Relaxed structures: Cu4O3

Biaxial strain was applied to Cu4O3 in the (001) plane. Positive strain is tensile. The atoms and the rest of the lattice relaxed, so that the only stress is the imposed one.

Cu4O3 (I41/amd), spin-polarized, relaxed in LDA (GPAW):
{"group": "I4_1/amd", "origin": 2, "cell": {"a": 5.731, "c": 9.71}, "sites": [["Cu", "8c", 0, 0, 0], ["Cu", "8d", 0, 0, 0.5], ["O", "4b", 0, 0.25, 0.375], ["O", "8e", 0, 0.25, 0.1138]]}

Cu4O3 (I41/amd), +1.2% biaxial strain in the (001) plane, spin-polarized, relaxed in LDA (GPAW):
{"group": "I4_1/amd", "origin": 2, "cell": {"a": 5.799, "c": 9.582}, "sites": [["Cu", "8c", 0, 0, 0], ["Cu", "8d", 0, 0, 0.5], ["O", "4b", 0, 0.25, 0.375], ["O", "8e", 0, 0.25, 0.1128]]}

Cu4O3 (I41/amd), +2.4% biaxial strain in the (001) plane, spin-polarized, relaxed in LDA (GPAW):
{"group": "I4_1/amd", "origin": 2, "cell": {"a": 5.868, "c": 9.457}, "sites": [["Cu", "8c", 0, 0, 0], ["Cu", "8d", 0, 0, 0.5], ["O", "4b", 0, 0.25, 0.375], ["O", "8e", 0, 0.25, 0.1117]]}

Cu4O3 (I41/amd), +3.6% biaxial strain in the (001) plane, spin-polarized, relaxed in LDA (GPAW):
{"group": "I4_1/amd", "origin": 2, "cell": {"a": 5.937, "c": 9.334}, "sites": [["Cu", "8c", 0, 0, 0], ["Cu", "8d", 0, 0, 0.5], ["O", "4b", 0, 0.25, 0.375], ["O", "8e", 0, 0.25, 0.1104]]}

Cu4O3 (I41/amd), +3.6% biaxial strain in the (001) plane, other dimensions held, spin-polarized, relaxed in LDA (GPAW):
{"group": "I4_1/amd", "origin": 2, "cell": {"a": 5.937, "c": 9.711}, "sites": [["Cu", "8c", 0, 0, 0], ["Cu", "8d", 0, 0, 0.5], ["O", "4b", 0, 0.25, 0.375], ["O", "8e", 0, 0.25, 0.1109]]}
